Relaxed structures: VSO5

One point defect at a time was put into VSO5: O vacancy (1-fold site); V vacancy; H interstitial. The perfect cell has 28 atoms. Its lattice was held, and the atoms relaxed.

VSO5 (P4/n), spin-polarized, relaxed in r2SCAN (VASP):
{"group": "P4/n", "origin": 2, "cell": {"a": 6.258, "c": 3.992}, "sites": [["O", "2c", 0.25, 0.25, 0.7775], ["O", "8g", 0.0625, 0.713, 0.7147], ["S", "2b", 0.25, 0.75, 0.5], ["V", "2c", 0.25, 0.25, 0.3741]]}

VSO5 (P4/n), spin-polarized, relaxed in PBEsol (Quantum ESPRESSO):
{"group": "P4/n", "origin": 2, "cell": {"a": 6.25, "c": 4.084}, "sites": [["O", "2c", 0.25, 0.25, 0.7719], ["O", "8g", 0.0608, 0.7165, 0.7142], ["S", "2b", 0.25, 0.75, 0.5], ["V", "2c", 0.25, 0.25, 0.3816]]}

A neutral O vacancy (1-fold site) in VSO5 (P4/n), 28-atom cell, spin-polarized, relaxed in r2SCAN (VASP):
{"group": "I4", "cell": {"a": 8.85, "c": 7.984}, "sites": [["O", "2a", 0, 0, 0.3542], ["O", "4b", 0, 0.5, 0.1353], ["O", "8c", 0.1268, 0.1821, 0.0958], ["O", "8c", 0.1316, 0.6812, 0.3891], ["O", "8c", 0.1351, 0.6791, 0.8921], ["O", "8c", 0.1387, 0.1795, 0.6085], ["S", "8c", 0.2484, 0.2512, 0.9978], ["V", "2a", 0, 0, 0.1407], ["V", "2a", 0, 0, 0.5715], ["V", "4b", 0, 0.5, 0.4334]]}

A neutral O vacancy (1-fold site) in VSO5 (P4/n), 28-atom cell, spin-polarized, relaxed in PBEsol (Quantum ESPRESSO):
{"group": "I4", "cell": {"a": 8.839, "c": 8.168}, "sites": [["O", "2a", 0, 0, 0.3507], ["O", "4b", 0, 0.5, 0.1329], ["O", "8c", 0.1275, 0.181, 0.0987], ["O", "8c", 0.1331, 0.6777, 0.3895], ["O", "8c", 0.1342, 0.6785, 0.8935], ["O", "8c", 0.1381, 0.1762, 0.6058], ["S", "8c", 0.2479, 0.2509, 0.9982], ["V", "2a", 0, 0, 0.1413], ["V", "2a", 0, 0, 0.5615], ["V", "4b", 0, 0.5, 0.4375]]}

A neutral H interstitial in VSO5 (P4/n), 28-atom cell, spin-polarized, relaxed in r2SCAN (VASP):
29
Lattice="6.2577 0 3.9921 0 6.2577 3.9921 -6.2577 0 3.9921" pbc="T T T"
O -0.276 1.156 1.189
O 1.172 0.244 2.879
O 0.021 3.118 3.157
O -0.276 1.105 5.106
O -2.004 3.38 5.098
O -4.322 2.811 5.161
O 1.985 2.823 5.152
V -0.005 3.101 5.243
O 4.309 3.371 5.185
O 0.278 5.085 5.155
S -3.138 3.114 5.976
S 3.125 3.097 6.021
S -0.001 6.232 6.02
V -3.129 6.237 6.509
V 3.124 6.224 6.51
O 1.169 0.24 6.837
O -2.828 1.943 6.836
O -3.401 4.274 6.842
O 3.392 1.929 6.879
O 2.847 4.272 6.866
O -1.174 5.96 6.866
O -0.146 2.995 7.14
H -0.957 2.463 7.264
O -3.139 6.223 8.892
O 3.142 6.245 8.889
O 0.271 5.04 9.144
V 0.007 3.108 9.494
S 0.001 6.225 9.975
O -1.169 5.976 10.842

A neutral H interstitial in VSO5 (P4/n), 28-atom cell, spin-polarized, relaxed in PBEsol (Quantum ESPRESSO):
29
Lattice="6.2504 0 4.0839 0 6.2504 4.0839 -6.2504 0 4.0839" pbc="T T T"
O -0.264 1.179 1.237
O 1.184 0.207 2.933
O 0.011 3.111 3.319
O -0.23 1.093 5.194
O -2.009 3.343 5.189
O -4.345 2.807 5.324
O 1.978 2.852 5.256
V -0.014 3.084 5.331
O 4.327 3.349 5.329
O 0.233 5.075 5.254
S -3.129 3.105 6.117
S 3.115 3.097 6.162
S -0.006 6.219 6.154
V -3.122 6.232 6.63
V 3.126 6.219 6.629
O 1.185 0.23 6.995
O -2.814 1.932 7
O 3.35 1.917 7.037
O -3.355 4.283 6.995
O 2.856 4.282 7.024
O -1.183 5.969 7.027
O -0.147 3.002 7.167
H -0.98 2.492 7.375
O -3.129 6.218 9.119
O 3.142 6.242 9.119
O 0.261 4.999 9.389
V -0.001 3.096 9.838
S 0.011 6.217 10.205
O -1.173 6.011 11.086
